Relaxed structures: SiO2

In SiO2, one Si atom in 12 was replaced by B, Al or Ga. All runs used one cell of 36 atoms, in which the atoms and the lattice relaxed.

B substituting for Si in SiO2 (C2221), 1 in 12, spin-polarized, relaxed in PBEsol:
36
Lattice="0.0392 -0.002 -8.2981 4.3337 7.4259 -0.0192 4.3428 -7.4314 -0.0228" pbc="T T T"
O 6.975 1.302 -8.315
O 6.326 3.853 -8.205
O 4.323 5.568 -8.149
O 1.786 1.49 -8.007
Si 7.144 -2.323 -7.851
Si 3.131 -4.659 -7.795
Si 2.924 0.343 -7.836
O 6.949 -2.444 -6.251
O 3.071 0.057 -6.256
O 3.263 -4.676 -6.178
Si 2.97 -0.288 -4.688
O 6.235 1.02 -4.735
Si 7.322 2.228 -4.7
Si 2.837 4.684 -4.662
O 1.889 -1.467 -4.483
O 4.338 4.149 -4.376
O 6.112 -3.876 -4.238
O 4.41 -0.792 -4.142
O 4.341 -5.785 -4.004
O 2.557 1.038 -3.858
O 2.465 -3.969 -3.761
O 6.942 -1.393 -3.825
Si 5.855 -0.192 -3.721
Si 5.717 4.654 -3.688
Si 1.451 2.153 -3.471
O 5.848 0.38 -2.216
O 5.464 5.025 -2.141
O 1.494 2.344 -1.88
Si 5.798 0.318 -0.602
B 5.785 -4.732 -0.5
Si 1.361 -2.219 -0.535
O 2.395 -0.99 -0.311
O 4.489 -4.207 -0.152
O 2.499 3.672 -0.227
O 6.073 -1.197 -0.095
O 4.325 0.795 -0.12

Al substituting for Si in SiO2 (C2221), 1 in 12, spin-polarized, relaxed in PBEsol:
36
Lattice="-0.0115 -0.0086 -8.4924 4.4437 7.6115 0.0142 4.4446 -7.6119 -0.0013" pbc="T T T"
O 4.329 -4.274 -8.425
O 6.375 -1.055 -8.187
O 1.876 1.324 -8.245
O 6.2 3.965 -8.231
Si 2.887 -4.779 -7.957
Si 2.987 0.208 -7.954
Si 7.482 -2.213 -7.935
O 3.094 -0.069 -6.363
O 7.306 2.542 -6.35
O 3.158 5.187 -6.333
Si 2.981 -0.308 -4.777
Si 7.379 2.253 -4.771
Si 3.006 4.804 -4.777
O 6.393 -4.026 -4.636
O 1.928 -1.506 -4.512
O 4.444 -5.777 -4.371
O 6.372 1.03 -4.449
O 4.427 -0.733 -4.184
O 4.439 4.335 -4.19
O 2.492 1.056 -4.06
O 6.937 -1.516 -3.951
O 2.504 -4.042 -3.946
Si 1.455 2.278 -3.802
Si 5.901 -0.306 -3.669
Si 5.909 4.785 -3.681
O 5.838 -5.014 -2.239
O 5.869 -0.04 -2.085
O 5.863 5.108 -2.107
Al 5.89 -4.782 -0.522
Si 1.459 -2.254 -0.531
Si 5.915 0.272 -0.505
O 6.949 1.485 -0.251
O 2.62 -1.168 -0.222
O 2.642 4.033 -0.15
O 4.448 0.709 0.008
O 4.478 5.939 -0.009

Ga substituting for Si in SiO2 (C2221), 1 in 12, spin-polarized, relaxed in PBEsol:
36
Lattice="-0.0169 0.0439 -8.4388 4.4098 7.6383 -0.0301 4.4008 -7.6332 0.049" pbc="T T T"
O 6.372 -1.333 -8.41
O 4.341 -4.412 -8.219
O 6.963 1.223 -8.204
O 1.9 1.026 -8.072
O 4.519 5.657 -8.1
Si 2.838 -4.849 -7.86
Si 3.095 -0.024 -7.873
Si 2.982 5.14 -7.944
O 7.065 -2.763 -6.327
O 3.436 -0.197 -6.291
O 6.986 3.082 -6.312
Si 7.206 2.645 -4.768
Si 7.246 -2.641 -4.726
Si 3.026 -0.084 -4.734
O 4.335 -5.432 -4.51
O 1.904 -1.183 -4.369
O 2.451 1.403 -4.45
O 6.221 1.403 -4.445
O 4.38 4.677 -4.371
O 6.859 -1.144 -4.256
O 6.261 -3.696 -4
Si 5.758 -5.218 -3.755
O 2.431 -3.73 -3.789
O 4.349 -0.351 -3.833
Si 5.917 0.023 -3.656
Si 5.769 5.119 -3.669
O 5.568 -5.563 -2.199
O 6.266 0.208 -2.093
O 5.524 5.441 -2.106
Si 1.427 -2.432 -0.506
Si 6.019 0.105 -0.501
Ga 1.503 2.511 -0.516
O 2.811 3.754 -0.368
O 6.214 3.643 -0.307
O 4.466 0.417 -0.184
O 2.679 -1.516 -0.037
